Relaxed structures: Sr2LaCu9

One point defect at a time was put into Sr2LaCu9: Cu vacancy (site 1 of 3); Cu vacancy (site 3 of 3); La-on-Sr antisite. The perfect cell has 36 atoms. Its lattice was held, and the atoms relaxed.

Sr2LaCu9 (C2/m), relaxed in r2SCAN:
{"group": "C2/m", "cell": {"a": 9.181, "b": 5.301, "c": 9.035, "beta": 109.8}, "sites": [["Cu", "2d", 0, 0.5, 0.5], ["Cu", "4i", 0.0719, 0.5, 0.2342], ["Cu", "4i", 0.1702, 0.5, 0.0096], ["Cu", "8j", 0.1689, 0.2592, 0.7657], ["La", "2a", 0, 0, 0], ["Sr", "4i", 0.1435, 0, 0.4304]]}

Sr2LaCu9 (C2/m), relaxed in PBEsol:
{"group": "C2/m", "cell": {"a": 9.037, "b": 5.217, "c": 9.005, "beta": 109.54}, "sites": [["Cu", "2d", 0, 0.5, 0.5], ["Cu", "4i", 0.0742, 0.5, 0.2353], ["Cu", "4i", 0.1693, 0.5, 0.0069], ["Cu", "8j", 0.1695, 0.2562, 0.7646], ["La", "2a", 0, 0, 0], ["Sr", "4i", 0.1429, 0, 0.4285]]}

A neutral Cu vacancy (site 1 of 3) in Sr2LaCu9 (C2/m), 36-atom cell, relaxed in r2SCAN:
{"group": "C2/m", "cell": {"a": 9.181, "b": 15.902, "c": 9.035, "beta": 109.8}, "sites": [["Cu", "4h", 0, 0.1669, 0.5], ["Cu", "4i", 0.0659, 0.5, 0.222], ["Cu", "4i", 0.1777, 0.5, 0.0137], ["Cu", "8j", 0.075, 0.1671, 0.237], ["Cu", "8j", 0.1652, 0.1698, 0.0047], ["Cu", "8j", 0.1667, 0.0872, 0.7624], ["Cu", "8j", 0.1687, 0.2482, 0.7632], ["Cu", "8j", 0.1758, 0.4182, 0.7785], ["La", "2a", 0, 0, 0], ["La", "4g", 0, 0.3345, 0], ["Sr", "4i", 0.1491, 0, 0.4307], ["Sr", "8j", 0.1404, 0.3358, 0.4294]]}

A neutral Cu vacancy (site 1 of 3) in Sr2LaCu9 (C2/m), 36-atom cell, relaxed in PBEsol:
{"group": "C2/m", "cell": {"a": 9.037, "b": 15.652, "c": 9.005, "beta": 109.54}, "sites": [["Cu", "4h", 0, 0.1668, 0.5], ["Cu", "4i", 0.0694, 0.5, 0.2242], ["Cu", "4i", 0.176, 0.5, 0.0103], ["Cu", "8j", 0.0766, 0.1672, 0.2379], ["Cu", "8j", 0.165, 0.1695, 0.0029], ["Cu", "8j", 0.1677, 0.0858, 0.7616], ["Cu", "8j", 0.1693, 0.2487, 0.7622], ["Cu", "8j", 0.1755, 0.4176, 0.7762], ["La", "2a", 0, 0, 0], ["La", "4g", 0, 0.3345, 0], ["Sr", "4i", 0.1482, 0, 0.4286], ["Sr", "8j", 0.1399, 0.3357, 0.4278]]}

A neutral Cu vacancy (site 3 of 3) in Sr2LaCu9 (C2/m), 36-atom cell, relaxed in r2SCAN:
35
Lattice="2.6503 -1.5301 -8.5008 -7.9508 -4.5904 0 0 9.1808 0" pbc="T T T"
Cu -0.021 -3.048 -8.488
La -2.669 -1.519 -8.467
Cu 0.031 0.006 -8.446
Cu -2.64 4.561 -8.446
Cu -5.291 -0.005 -8.325
Cu -4.023 -3.91 -6.509
Cu -5.179 -1.69 -6.513
Cu -0.135 -1.533 -6.51
Cu -3.776 0.74 -6.513
Cu -1.276 0.849 -6.509
Cu 1.38 0.796 -6.519
Cu -2.65 2.997 -6.519
Cu -1.39 5.474 -6.51
Sr -5.455 2.886 -4.992
Sr 0.074 3.281 -4.992
Sr -2.658 -1.526 -4.782
Cu -5.322 -3.082 -4.292
Cu -2.643 1.559 -4.292
Cu -0.113 6.186 -4.002
Sr -0.003 0.105 -3.705
Sr -2.743 4.54 -3.705
Sr -5.256 -0.026 -3.575
Cu -6.558 -2.329 -2.01
Cu -3.999 -2.335 -1.962
Cu -2.628 0.041 -1.962
Cu -6.685 2.287 -1.974
Cu -3.912 2.253 -2.01
Cu -1.359 2.294 -2.031
Cu -5.316 4.62 -2.031
Cu -0.023 4.646 -1.974
Cu -1.317 6.881 -1.894
Cu 0.016 3.016 -0.095
Cu -5.254 3.068 -0.095
La -2.623 4.591 -0.059
La 0.013 9.157 -0.059

A neutral Cu vacancy (site 3 of 3) in Sr2LaCu9 (C2/m), 36-atom cell, relaxed in PBEsol:
35
Lattice="2.6086 -1.5061 -8.4861 -7.8259 -4.5183 0 0 9.0365 0" pbc="T T T"
Cu -0.003 6.026 -8.459
La -2.618 -1.501 -8.449
Cu 0.022 0.005 -8.44
Cu -2.602 4.497 -8.44
Cu -5.221 0.002 -8.347
Cu -3.957 -3.842 -6.483
Cu -5.094 -1.622 -6.494
Cu -0.114 -1.508 -6.481
Cu -3.752 0.704 -6.494
Cu -1.26 0.83 -6.483
Cu 1.344 0.776 -6.494
Cu -2.608 2.966 -6.494
Cu -1.36 5.371 -6.481
Sr -5.345 2.845 -4.994
Sr 0.081 3.206 -4.994
Sr -2.619 -1.5 -4.789
Cu -5.233 -3.035 -4.276
Cu -2.596 1.531 -4.276
Cu -0.106 6.085 -4.053
Sr 0.002 0.085 -3.684
Sr -2.681 4.474 -3.684
Sr -5.179 -0.022 -3.551
Cu -6.478 -2.28 -2.009
Cu -3.927 -2.29 -1.968
Cu -2.589 0.028 -1.968
Cu -3.873 2.232 -2.009
Cu -6.567 2.256 -1.986
Cu -1.327 2.259 -2.03
Cu -5.228 4.538 -2.03
Cu -0.02 4.56 -1.986
Cu -1.301 6.775 -1.917
La 0.011 -0.013 -0.058
Cu -5.187 3.02 -0.07
Cu 0.009 2.982 -0.07
La -2.591 4.515 -0.058

A neutral La-on-Sr antisite in Sr2LaCu9 (C2/m), 36-atom cell, relaxed in r2SCAN:
36
Lattice="2.6503 -1.5301 -8.5008 -7.9508 -4.5904 0 0 9.1808 0" pbc="T T T"
Cu -5.291 -0.008 -8.416
Cu -0.013 0.007 -8.417
Cu -2.638 4.586 -8.416
Cu -4.026 -3.836 -6.497
Cu -5.302 -1.617 -6.515
Cu 0.035 -1.568 -6.498
Cu -3.96 0.819 -6.498
Cu -1.402 0.81 -6.519
Cu 1.376 0.754 -6.498
Cu -2.689 3.02 -6.498
Cu -1.251 5.4 -6.515
Cu 1.309 5.404 -6.497
Sr -2.649 -1.526 -4.868
Sr -0.003 3.057 -4.868
La -5.304 3.062 -4.796
Cu -5.302 -3.101 -4.234
Cu -2.69 1.553 -4.235
Cu 0.035 6.142 -4.234
Sr -5.303 -0.026 -3.67
Sr -0.023 0.013 -3.659
Sr -2.629 4.606 -3.67
Cu -6.575 -2.324 -1.986
Cu -4.015 -2.32 -1.991
Cu -2.653 0.054 -1.986
Cu -6.672 2.265 -2.009
Cu -3.931 2.269 -2.015
Cu -1.373 2.271 -1.986
Cu -5.298 4.646 -2.009
Cu 0.002 4.637 -1.991
Cu -1.275 6.856 -1.986
Cu -2.644 -1.526 -0.07
Cu -5.308 3.064 -0.083
Cu 0 3.052 -0.07
La -5.299 0.003 -0.031
La -7.948 4.589 -0.005
La -2.652 4.588 -0.031

A neutral La-on-Sr antisite in Sr2LaCu9 (C2/m), 36-atom cell, relaxed in PBEsol:
36
Lattice="2.6086 -1.5061 -8.4861 -7.8259 -4.5183 0 0 9.0365 0" pbc="T T T"
Cu -5.208 -0.004 -8.424
Cu -0.011 0.007 -8.424
Cu -2.6 4.512 -8.424
Cu -3.949 -3.778 -6.476
Cu -5.217 -1.564 -6.494
Cu 0.029 -1.53 -6.476
Cu 1.339 0.739 -6.476
Cu -3.907 0.794 -6.476
Cu -1.358 0.784 -6.496
Cu -2.641 2.986 -6.476
Cu -1.254 5.3 -6.494
Cu 1.297 5.309 -6.476
Sr -2.607 -1.504 -4.871
Sr -0.001 3.009 -4.871
La -5.219 3.013 -4.819
Cu -5.218 -3.055 -4.231
Cu -2.648 1.529 -4.231
Cu 0.037 6.046 -4.231
Sr -5.219 -0.024 -3.644
Sr -0.021 0.012 -3.634
Sr -2.588 4.532 -3.644
Cu -6.488 -2.279 -1.991
Cu -3.939 -2.278 -1.996
Cu -2.613 0.036 -1.992
Cu -6.551 2.239 -2.017
Cu -3.884 2.243 -2.022
Cu -1.338 2.244 -1.992
Cu -5.214 4.553 -2.017
Cu 0.003 4.55 -1.996
Cu -1.27 6.758 -1.991
Cu -5.224 3.016 -0.062
Cu -2.604 -1.503 -0.049
La -5.216 0.002 -0.025
La 0.002 -0.001 -0.006
Cu -0.001 3.007 -0.049
La -2.61 4.516 -0.025
